Relaxed structures: GaAlN2

Hydrostatic pressure was applied to GaAlN2. The atoms and the lattice relaxed at each pressure.

GaAlN2 (P4/nmm), relaxed in SG4 (VASP):
{"group": "P4/nmm", "origin": 2, "cell": {"a": 2.919, "c": 8.283}, "sites": [["Al", "2c", 0.25, 0.25, 0.3783], ["Ga", "2c", 0.25, 0.25, 0.8718], ["N", "2c", 0.25, 0.25, 0.131], ["N", "2c", 0.25, 0.25, 0.6197]]}

GaAlN2 (P4/nmm), relaxed in SCAN (VASP):
{"group": "P4/nmm", "origin": 2, "cell": {"a": 2.918, "c": 8.263}, "sites": [["Al", "2c", 0.25, 0.25, 0.3786], ["Ga", "2c", 0.25, 0.25, 0.8728], ["N", "2c", 0.25, 0.25, 0.131], ["N", "2c", 0.25, 0.25, 0.6198]]}

GaAlN2 (P4/nmm), relaxed in PBEsol+D3 (SIESTA):
{"group": "P4/nmm", "origin": 2, "cell": {"a": 2.926, "c": 8.293}, "sites": [["Al", "2c", 0.25, 0.25, 0.3779], ["Ga", "2c", 0.25, 0.25, 0.8723], ["N", "2c", 0.25, 0.25, 0.1307], ["N", "2c", 0.25, 0.25, 0.62]]}

GaAlN2 (P4/nmm), at 2.5 GPa, relaxed in r2SCAN (VASP):
{"group": "P4/nmm", "origin": 2, "cell": {"a": 2.912, "c": 8.261}, "sites": [["Al", "2c", 0.25, 0.25, 0.3787], ["Ga", "2c", 0.25, 0.25, 0.8713], ["N", "2c", 0.25, 0.25, 0.1314], ["N", "2c", 0.25, 0.25, 0.6194]]}

GaAlN2 (P4/nmm), at 2.5 GPa, relaxed in PBEsol (Quantum ESPRESSO):
{"group": "P4/nmm", "origin": 2, "cell": {"a": 2.915, "c": 8.271}, "sites": [["Al", "2c", 0.25, 0.25, 0.3782], ["Ga", "2c", 0.25, 0.25, 0.8719], ["N", "2c", 0.25, 0.25, 0.1308], ["N", "2c", 0.25, 0.25, 0.6199]]}

GaAlN2 (P4/nmm), at 2.5 GPa, relaxed in SG4 (VASP):
{"group": "P4/nmm", "origin": 2, "cell": {"a": 2.91, "c": 8.254}, "sites": [["Al", "2c", 0.25, 0.25, 0.3782], ["Ga", "2c", 0.25, 0.25, 0.8719], ["N", "2c", 0.25, 0.25, 0.1309], ["N", "2c", 0.25, 0.25, 0.6198]]}

GaAlN2 (P4/nmm), at 5 GPa, relaxed in r2SCAN (VASP):
{"group": "P4/nmm", "origin": 2, "cell": {"a": 2.903, "c": 8.234}, "sites": [["Al", "2c", 0.25, 0.25, 0.3787], ["Ga", "2c", 0.25, 0.25, 0.8714], ["N", "2c", 0.25, 0.25, 0.1313], ["N", "2c", 0.25, 0.25, 0.6194]]}

GaAlN2 (P4/nmm), at 5 GPa, relaxed in PBEsol (Quantum ESPRESSO):
{"group": "P4/nmm", "origin": 2, "cell": {"a": 2.906, "c": 8.243}, "sites": [["Al", "2c", 0.25, 0.25, 0.3781], ["Ga", "2c", 0.25, 0.25, 0.872], ["N", "2c", 0.25, 0.25, 0.1307], ["N", "2c", 0.25, 0.25, 0.6199]]}

GaAlN2 (P4/nmm), at 5 GPa, relaxed in SG4 (VASP):
{"group": "P4/nmm", "origin": 2, "cell": {"a": 2.901, "c": 8.227}, "sites": [["Al", "2c", 0.25, 0.25, 0.3782], ["Ga", "2c", 0.25, 0.25, 0.872], ["N", "2c", 0.25, 0.25, 0.1309], ["N", "2c", 0.25, 0.25, 0.6198]]}

GaAlN2 (P4/nmm), at 5 GPa, relaxed in SCAN (VASP):
{"group": "P4/nmm", "origin": 2, "cell": {"a": 2.901, "c": 8.219}, "sites": [["Al", "2c", 0.25, 0.25, 0.3785], ["Ga", "2c", 0.25, 0.25, 0.8727], ["N", "2c", 0.25, 0.25, 0.131], ["N", "2c", 0.25, 0.25, 0.6198]]}

GaAlN2 (P4/nmm), at 10 GPa, relaxed in r2SCAN (VASP):
{"group": "P4/nmm", "origin": 2, "cell": {"a": 2.887, "c": 8.185}, "sites": [["Al", "2c", 0.25, 0.25, 0.3784], ["Ga", "2c", 0.25, 0.25, 0.8717], ["N", "2c", 0.25, 0.25, 0.1311], ["N", "2c", 0.25, 0.25, 0.6196]]}

GaAlN2 (P4/nmm), at 10 GPa, relaxed in PBEsol (Quantum ESPRESSO):
{"group": "P4/nmm", "origin": 2, "cell": {"a": 2.889, "c": 8.193}, "sites": [["Al", "2c", 0.25, 0.25, 0.378], ["Ga", "2c", 0.25, 0.25, 0.8721], ["N", "2c", 0.25, 0.25, 0.1306], ["N", "2c", 0.25, 0.25, 0.62]]}

GaAlN2 (P4/nmm), at 10 GPa, relaxed in SG4 (VASP):
{"group": "P4/nmm", "origin": 2, "cell": {"a": 2.884, "c": 8.177}, "sites": [["Al", "2c", 0.25, 0.25, 0.3781], ["Ga", "2c", 0.25, 0.25, 0.872], ["N", "2c", 0.25, 0.25, 0.1308], ["N", "2c", 0.25, 0.25, 0.6199]]}

GaAlN2 (P4/nmm), at 10 GPa, relaxed in SCAN (VASP):
{"group": "P4/nmm", "origin": 2, "cell": {"a": 2.885, "c": 8.171}, "sites": [["Al", "2c", 0.25, 0.25, 0.3785], ["Ga", "2c", 0.25, 0.25, 0.872], ["N", "2c", 0.25, 0.25, 0.131], ["N", "2c", 0.25, 0.25, 0.6197]]}

GaAlN2 (P4/nmm), at 10 GPa, relaxed in PBEsol+D3 (SIESTA):
{"group": "P4/nmm", "origin": 2, "cell": {"a": 2.891, "c": 8.193}, "sites": [["Al", "2c", 0.25, 0.25, 0.3778], ["Ga", "2c", 0.25, 0.25, 0.8723], ["N", "2c", 0.25, 0.25, 0.1306], ["N", "2c", 0.25, 0.25, 0.6201]]}
